Relaxed structures: SrHfNi2Sb2

One point defect at a time was put into SrHfNi2Sb2: Sr vacancy; Ni-on-Hf antisite; Sb-on-Hf antisite. The perfect cell has 24 atoms. Its lattice was held, and the atoms relaxed.

SrHfNi2Sb2 (R3m), relaxed in PBEsol (VASP):
{"group": "R3m", "cell": {"a": 4.322, "c": 23.806}, "sites": [["Hf", "3a", 0, 0, 0.7475], ["Ni", "3a", 0, 0, 0.1152], ["Ni", "3a", 0, 0, 0.6475], ["Sb", "3a", 0, 0, 0.0057], ["Sb", "3a", 0, 0, 0.4872], ["Sr", "3a", 0, 0, 0.2469]]}

A neutral Sr vacancy in SrHfNi2Sb2 (R3m), 24-atom cell, relaxed in PBEsol (VASP):
{"group": "R3m", "cell": {"a": 8.645, "c": 23.806}, "sites": [["Hf", "3a", 0, 0, 0.7498], ["Hf", "9b", 0.0016, 0.5008, 0.7479], ["Ni", "3a", 0, 0, 0.1134], ["Ni", "3a", 0, 0, 0.6494], ["Ni", "9b", 0.0001, 0.5, 0.1151], ["Ni", "9b", 0.1695, 0.339, 0.9801], ["Sb", "3a", 0, 0, 0.0044], ["Sb", "3a", 0, 0, 0.486], ["Sb", "9b", 0.0024, 0.5012, 0.0059], ["Sb", "9b", 0.17, 0.3401, 0.8226], ["Sr", "9b", 0.0024, 0.5012, 0.2451]]}

A neutral Ni-on-Hf antisite in SrHfNi2Sb2 (R3m), 24-atom cell, relaxed in PBEsol (VASP):
{"group": "R3m", "cell": {"a": 8.645, "c": 23.806}, "sites": [["Hf", "9b", 0.0032, 0.5016, 0.7451], ["Ni", "3a", 0, 0, 0.1113], ["Ni", "3a", 0, 0, 0.6864], ["Ni", "3a", 0, 0, 0.7853], ["Ni", "9b", 0.0033, 0.5016, 0.1111], ["Ni", "9b", 0.1668, 0.3336, 0.9773], ["Sb", "3a", 0, 0, 0.0009], ["Sb", "3a", 0, 0, 0.4816], ["Sb", "9b", 0.0038, 0.5019, 0.0039], ["Sb", "9b", 0.0057, 0.5028, 0.4841], ["Sr", "3a", 0, 0, 0.2413], ["Sr", "9b", 0.0117, 0.5059, 0.2429]]}

A neutral Sb-on-Hf antisite in SrHfNi2Sb2 (R3m), 24-atom cell, relaxed in PBEsol (VASP):
{"group": "R3m", "cell": {"a": 8.645, "c": 23.806}, "sites": [["Hf", "9b", 0.1673, 0.3346, 0.0806], ["Ni", "3a", 0, 0, 0.114], ["Ni", "3a", 0, 0, 0.6511], ["Ni", "9b", 0.0006, 0.5003, 0.6467], ["Ni", "9b", 0.0026, 0.5013, 0.1148], ["Sb", "3a", 0, 0, 0.0045], ["Sb", "3a", 0, 0, 0.4867], ["Sb", "3a", 0, 0, 0.7528], ["Sb", "9b", 0.0031, 0.5015, 0.0046], ["Sb", "9b", 0.1719, 0.3438, 0.8221], ["Sr", "3a", 0, 0, 0.2474], ["Sr", "9b", 0.0054, 0.5027, 0.2457]]}
